Crystal record: Er2CF2 (P-3m1)

Er2CF2 was built from Y2CF2 (P-3m1) by replacing Y by Er.

How was it computed?
We optimised the atoms and lattice with plane-wave PBEsol in our DFT code, keeping the symmetry. For comparison we relaxed it with the machine-learned potential SevenNet-0.

Computing times, on virtual CPUs of a shared AMD EPYC server
Method | k-points | One run
PBEsol (our DFT code) | 8×8×4 | 41 s on 1 CPU
r2SCAN (VASP) | 8×8×4 | not given
B1WC (VASP) | 5×5×2 | not given
HSE06 (VASP) | 5×5×2 | not given
SevenNet-0 | n/a | under 1 s on 1 CPU
One run is the wall time to compute the 5-atom cell from scratch, at fixed geometry with those k-points, plus any analysis of its bands, orbitals and charges, which differs between methods.

The formation energy's elemental references include diamond-cubic C. PBEsol: Without U the 4f levels lie too near the Fermi level. The spins were started parallel, and another order may lie lower.

Where are the atoms?
The crystal is trigonal (P-3m1). Its primitive cell in extended XYZ format, in Å:
5
Lattice="3.5888 0 0 -1.7944 3.108 0 0 0 6.408" pbc="T T T"
C 0 0 0
F 0 2.072 3.974
F 1.794 1.036 2.434
Er 0 2.072 1.372
Er 1.794 1.036 5.036

Er has 3 C at 2.49 and 4 F at 2.33 to 2.60 Å.

What does the calculation predict?
Property | PBEsol | SevenNet-0
Formation energy (eV/atom) | −2.306 | −2.478
Spin moment per atom (μB) | 1.20 | n/a
Volume per atom (Å³) | 14.29 | 15.75
Bulk modulus (GPa) | n/a | 84

It has no band gap in PBEsol.

What is known of its stability?
At 0 K, SevenNet-0 finds no imaginary vibration in a supercell of 20 atoms.